Trigonal PtAg5 from first principles

This crystal was built from PtCu5 (P-3m1; itself made from Cu by substitution) by replacing Cu by Ag.

The geometry is from PBEsol (VASP, 500 eV cutoff) under symmetry constraints. Values from the machine-learned potential MACE-MPA-0 follow a separate relaxation.

Computing times, on virtual CPUs of a shared server
Method | k-points | One run
PBEsol (VASP) | 15×15×3 | 1.8 min on 1 CPU
r2SCAN (VASP) | 15×15×3 | 7.1 min on 4 CPUs
MACE-MPA-0 | n/a | under 1 s on 1 CPU
One run is the wall time to compute the 6-atom cell from scratch, at fixed geometry with those k-points, plus any analysis of its bands, orbitals and charges, which differs between methods.

The density of states is a broadened average over interpolated bands, and can be 20% or more from the value at the Fermi level itself.

The crystal is trigonal (P-3m1). Its primitive cell in POSCAR format:
PtAg5
1.0
2.8222 0 0
-1.4111 2.4441 0
0 0 14.0971
Ag Pt
5 1
Direct
0.3333 0.6667 0.1643
0.6667 0.3333 0.8357
0.3333 0.6667 0.6687
0 0 0.5
0.6667 0.3333 0.3313
0 0 0

Method | Formation energy (eV/atom) | Volume per atom (Å³) | Bulk modulus (GPa) | Density of states at E_F (states/eV per atom)
PBEsol | −0.014 | 16.21 | n/a | 0.30
MACE-MPA-0 | −0.008 | 17.36 | 104 | n/a

It has no band gap in PBEsol, and the states at the Fermi level are mainly Pt d and Ag d.

At 0 K, MACE-MPA-0 finds no imaginary vibration in a supercell of 24 atoms.